Relaxed structures: BiGaO2S

In BiGaO2S, every Bi atom was replaced by As or Sb. Each began in the structure of BiGaO2S, and the atoms and the lattice relaxed within its symmetry.

BiGaO2S (P4mm), relaxed in HSE06 (VASP):
{"group": "P4mm", "cell": {"a": 3.776, "c": 5.644}, "sites": [["Bi", "1a", 0, 0, 0.0067], ["Ga", "1b", 0.5, 0.5, 0.3726], ["O", "2c", 0, 0.5, 0.2508], ["S", "1b", 0.5, 0.5, 0.7676]]}

BiGaO2S (P4mm), relaxed in LDA (VASP):
{"group": "P4mm", "cell": {"a": 3.746, "c": 5.557}, "sites": [["Bi", "1a", 0, 0, 0.0009], ["Ga", "1b", 0.5, 0.5, 0.3719], ["O", "2c", 0, 0.5, 0.2523], ["S", "1b", 0.5, 0.5, 0.7711]]}

BiGaO2S (P4mm), relaxed in vdW-DF2 (VASP):
{"group": "P4mm", "cell": {"a": 3.899, "c": 5.881}, "sites": [["Bi", "1a", 0, 0, 0.0095], ["Ga", "1b", 0.5, 0.5, 0.3779], ["O", "2c", 0, 0.5, 0.249], ["S", "1b", 0.5, 0.5, 0.7632]]}

AsGaO2S (P4mm), unstable to distortion according to a learned potential, relaxed in LDA (VASP):
{"group": "P4mm", "cell": {"a": 3.568, "c": 5.395}, "sites": [["As", "1a", 0, 0, 0.0172], ["Ga", "1b", 0.5, 0.5, 0.3792], ["O", "2c", 0, 0.5, 0.2338], ["S", "1b", 0.5, 0.5, 0.7846]]}

AsGaO2S (P4mm), unstable to distortion according to a learned potential, relaxed in vdW-DF2 (VASP):
{"group": "P4mm", "cell": {"a": 3.728, "c": 5.725}, "sites": [["As", "1a", 0, 0, 0.0274], ["Ga", "1b", 0.5, 0.5, 0.3825], ["O", "2c", 0, 0.5, 0.233], ["S", "1b", 0.5, 0.5, 0.7727]]}

SbGaO2S (P4mm), relaxed in LDA (VASP):
{"group": "P4mm", "cell": {"a": 3.694, "c": 5.48}, "sites": [["Ga", "1b", 0.5, 0.5, 0.3755], ["O", "2c", 0, 0.5, 0.2449], ["S", "1b", 0.5, 0.5, 0.7769], ["Sb", "1a", 0, 0, 0.0064]]}

SbGaO2S (P4mm), relaxed in vdW-DF2 (VASP):
{"group": "P4mm", "cell": {"a": 3.845, "c": 5.842}, "sites": [["Ga", "1b", 0.5, 0.5, 0.3814], ["O", "2c", 0, 0.5, 0.242], ["S", "1b", 0.5, 0.5, 0.7651], ["Sb", "1a", 0, 0, 0.018]]}
